Magnetic moments of Er2NiGa12 (P4/nbm)

The starting structure is that of Pr2PdGa12 (P4/nbm), with Pr replaced by Er, and Pd replaced by Ni.

Method
VASP relaxed the atoms and the lattice in PBE, with PBE PAW potentials (Ni_pv, Ga_d, Er_3), a 520 eV cutoff, Gaussian smearing of 0.1 eV and 5×5×2 k-points along the computed cell's own vectors. The spins are collinear and spin–orbit coupling is left out, so no moment has an orbital part. An atom's moment is the part within a sphere round it, so the atoms' moments needn't add up to the cell's.

Computing times, on virtual CPUs of a shared server
Method | k-points | Work | Runs | Total CPU time
PBE (VASP) | 5×5×2 | 1 cell of 30 atoms, relaxed | 4 | 6.4 h
A total includes any relaxation, mostly from another method's geometry, and further runs for band edges, spin states, other properties or references, whose cells and meshes can differ.

The 4f electrons of Er are frozen in the core, as in Er³⁺, so no computed moment includes theirs. By Hund's rules the free ion has 9 μB, from spin and orbit together, and a crystal's field can lower that. The PBE formation energy is against the pure elements, each relaxed by the same method, and has no fitted corrections. In a test on known compounds, such values lay typically 0.05 eV per atom from measured enthalpies, and over 0.18 in one case of ten. It doesn't show whether the crystal is stable against other compounds.

Structure
The crystal is tetragonal (P4/nbm). Its 30-atom cell in extended XYZ format, in Å:
30
Lattice="5.9943 0 0 0 5.9943 0 0 0 15.3642" pbc="T T T"
Ni 2.997 0 0
Ni 0 2.997 0
Ga 0 0 2.843
Ga 2.997 2.997 2.843
Ga 2.997 2.997 12.521
Ga 0 0 12.521
Ga 0 0 5.249
Ga 2.997 2.997 5.249
Ga 2.997 2.997 10.115
Ga 0 0 10.115
Ga 1.501 4.498 14.051
Ga 4.498 4.493 14.051
Ga 1.496 1.501 14.051
Ga 4.493 1.496 14.051
Ga 1.496 4.493 1.313
Ga 4.493 4.498 1.313
Ga 1.501 1.496 1.313
Ga 4.498 1.501 1.313
Ga 1.997 4.994 6.58
Ga 4.994 3.997 6.58
Ga 1 1.997 6.58
Ga 3.997 1 6.58
Ga 1 3.997 8.784
Ga 3.997 4.994 8.784
Ga 1.997 1 8.784
Ga 4.994 1.997 8.784
Er 2.997 0 3.742
Er 0 2.997 3.742
Er 0 2.997 11.623
Er 2.997 0 11.623

Spin moments in μB, without the 4f electrons of Er, in the same order of atoms:
PBE: 0.00 0.00 0.00 0.00 0.00 0.00 0.00 0.00 0.00 0.00 0.00 0.00 0.00 0.00 0.00 0.00 0.00 0.00 0.00 0.00 0.00 0.00 0.00 0.00 0.00 0.00 0.00 0.00 0.00 0.00

Results
Property | Method and value
Net spin moment of the 30-atom cell, without the 4f electrons of Er | PBE gives 0.00 μB
Formation energy | PBE gives −0.336 eV/atom
Volume | PBE gives 18.40 Å³ per atom

In PBE the state given has no atom with a moment of 0.1 μB or more, and no gap or one of under 0.1 eV. Its spins started with sizes of 1.5 μB on Ni. The crystal was first relaxed from a start with parallel spins, and one other pattern of signs was then tried at that geometry. That ended with much the same moments as the first. An order that wasn't tried may lie lower. The relaxation kept the symmetry of the atoms and their starting spins. Any distortions of under 0.02 Å were then averaged out.